Relaxed structures: TaNbO5

In TaNbO5, one Nb atom in 4 was replaced by Zr, Mo or W. All runs used one cell of 28 atoms, in which the atoms and the lattice relaxed.

Zr substituting for Nb in TaNbO5 (Pm), 1 in 4, relaxed in PBE (VASP):
28
Lattice="0 -7.8007 0 2.0865 -3.9003 6.634 -7.7763 3.9003 -0.0462" pbc="T T T"
O -0.989 0 0.825
O -4.877 -3.9 0.932
O -0.977 -3.9 0.9
O -4.839 0 0.955
O -6.801 -1.944 1.239
O -6.801 1.944 1.239
Ta -6.838 -3.9 1.327
Ta -2.94 -3.9 1.333
Ta -6.81 0 1.33
O -2.896 -5.851 1.369
O -2.896 -1.95 1.369
Ta -2.919 0 1.37
O 0.825 -7.801 3.231
O -2.846 -7.801 3.31
O -2.896 -3.9 3.307
O 0.874 -3.9 3.29
O 1.317 -9.823 5.197
Nb -2.811 -7.801 5.199
Zr 1.09 -7.801 5.23
O 1.317 -5.778 5.197
Nb -2.794 -3.9 5.173
Nb 1.056 -3.9 5.206
O -2.702 -5.849 5.294
O -2.702 -1.952 5.294
O -4.678 -7.801 5.726
O -4.624 -3.9 5.785
O -0.833 -3.9 5.795
O -0.892 -7.801 5.852

Mo substituting for Nb in TaNbO5 (Pm), 1 in 4, spin-polarized, relaxed in PBE (VASP):
28
Lattice="0 -7.751 0 1.9932 -3.8755 6.5359 -7.753 3.8755 0.0558" pbc="T T T"
O -0.962 -3.875 0.813
O -4.857 -3.875 0.924
O -4.828 0 0.907
O -0.957 0 0.861
Ta -2.926 -3.875 1.322
Ta -6.746 0 1.349
Ta -2.883 0 1.345
O -2.875 -5.812 1.355
O -6.802 -1.929 1.421
O -2.875 -1.939 1.355
O -6.802 1.929 1.421
Ta -6.78 -3.875 1.472
O 0.985 -7.751 3.306
O -2.862 -3.875 3.272
O -6.737 0 3.342
O -2.903 0 3.283
Nb -2.853 -3.875 5.14
Nb 1.033 -3.875 5.145
O 1.017 -9.627 5.233
Nb -2.885 -7.751 5.158
Mo 1.008 -7.751 5.233
O 1.017 -5.875 5.233
O -2.863 -5.812 5.272
O -2.863 -1.939 5.272
O -4.815 -7.751 5.722
O -0.954 -7.751 5.702
O -4.768 -3.875 5.737
O -0.898 -3.875 5.688

W substituting for Nb in TaNbO5 (Pm), 1 in 4, relaxed in PBE (VASP):
28
Lattice="0 -7.7575 0 1.9802 -3.8788 6.5569 -7.711 3.8788 0.0584" pbc="T T T"
O -0.953 -3.879 0.811
O -4.8 -3.879 0.91
O -4.83 0 0.895
O -0.956 0 0.896
O -2.872 -5.817 1.362
Ta -6.732 -3.879 1.412
Ta -2.88 -3.879 1.385
O -6.747 -1.942 1.418
O -2.872 -1.94 1.362
Ta -6.734 0 1.436
Ta -2.887 0 1.374
O -6.747 1.942 1.418
O -2.833 -3.879 3.305
O 0.985 -3.879 3.287
O -2.906 0 3.309
O -6.704 -3.879 3.385
O 1.004 -9.666 5.204
Nb -2.862 -7.758 5.194
W 1.009 -7.758 5.185
O 1.004 -5.849 5.204
Nb -2.845 -3.879 5.2
Nb 1.004 -3.879 5.189
O -2.848 -5.818 5.265
O -2.848 -1.939 5.265
O -0.877 -7.758 5.695
O -4.815 -3.879 5.718
O -0.914 -3.879 5.741
O -4.777 -7.758 5.788
